Relaxed structures: MnCo2Sn

One point defect at a time was put into MnCo2Sn: Mn vacancy; Co-on-Mn antisite. The perfect cell has 32 atoms. Its lattice was held, and the atoms relaxed.

MnCo2Sn (P4/mmm), spin-polarized, relaxed in r2SCAN:
{"group": "P4/mmm", "cell": {"a": 4.131, "c": 3.114}, "sites": [["Co", "2e", 0, 0.5, 0.5], ["Mn", "1a", 0, 0, 0], ["Sn", "1c", 0.5, 0.5, 0]]}

A neutral Mn vacancy in MnCo2Sn (P4/mmm), 32-atom cell, spin-polarized, relaxed in r2SCAN:
{"group": "I4/mmm", "cell": {"a": 8.262, "c": 12.456}, "sites": [["Co", "16n", 0, 0.2452, 0.1274], ["Co", "16n", 0, 0.2511, 0.3773], ["Mn", "2b", 0, 0, 0.5], ["Mn", "4c", 0, 0.5, 0], ["Mn", "4d", 0, 0.5, 0.25], ["Mn", "4e", 0, 0, 0.2601], ["Sn", "8f", 0.25, 0.25, 0.25], ["Sn", "8h", 0.2456, 0.2456, 0]]}

A neutral Mn vacancy in MnCo2Sn (P4/mmm), 32-atom cell, spin-polarized, relaxed in PBEsol:
{"group": "I4/mmm", "cell": {"a": 8.127, "c": 12.54}, "sites": [["Co", "16n", 0, 0.2498, 0.3777], ["Co", "16n", 0, 0.2559, 0.1294], ["Mn", "2b", 0, 0, 0.5], ["Mn", "4c", 0, 0.5, 0], ["Mn", "4d", 0, 0.5, 0.25], ["Mn", "4e", 0, 0, 0.2528], ["Sn", "8f", 0.25, 0.25, 0.25], ["Sn", "8h", 0.2421, 0.2421, 0]]}

A neutral Co-on-Mn antisite in MnCo2Sn (P4/mmm), 32-atom cell, spin-polarized, relaxed in r2SCAN:
{"group": "I4/mmm", "cell": {"a": 8.262, "c": 12.456}, "sites": [["Co", "2a", 0, 0, 0], ["Co", "16n", 0, 0.244, 0.1226], ["Co", "16n", 0, 0.2502, 0.3747], ["Mn", "2b", 0, 0, 0.5], ["Mn", "4c", 0, 0.5, 0], ["Mn", "4d", 0, 0.5, 0.25], ["Mn", "4e", 0, 0, 0.2533], ["Sn", "8f", 0.25, 0.25, 0.25], ["Sn", "8h", 0.2476, 0.2476, 0.5]]}

A neutral Co-on-Mn antisite in MnCo2Sn (P4/mmm), 32-atom cell, spin-polarized, relaxed in PBEsol:
{"group": "I4/mmm", "cell": {"a": 8.127, "c": 12.54}, "sites": [["Co", "2a", 0, 0, 0], ["Co", "16n", 0, 0.246, 0.1241], ["Co", "16n", 0, 0.2503, 0.3751], ["Mn", "2b", 0, 0, 0.5], ["Mn", "4c", 0, 0.5, 0], ["Mn", "4d", 0, 0.5, 0.25], ["Mn", "4e", 0, 0, 0.252], ["Sn", "8f", 0.25, 0.25, 0.25], ["Sn", "8h", 0.2498, 0.2498, 0]]}
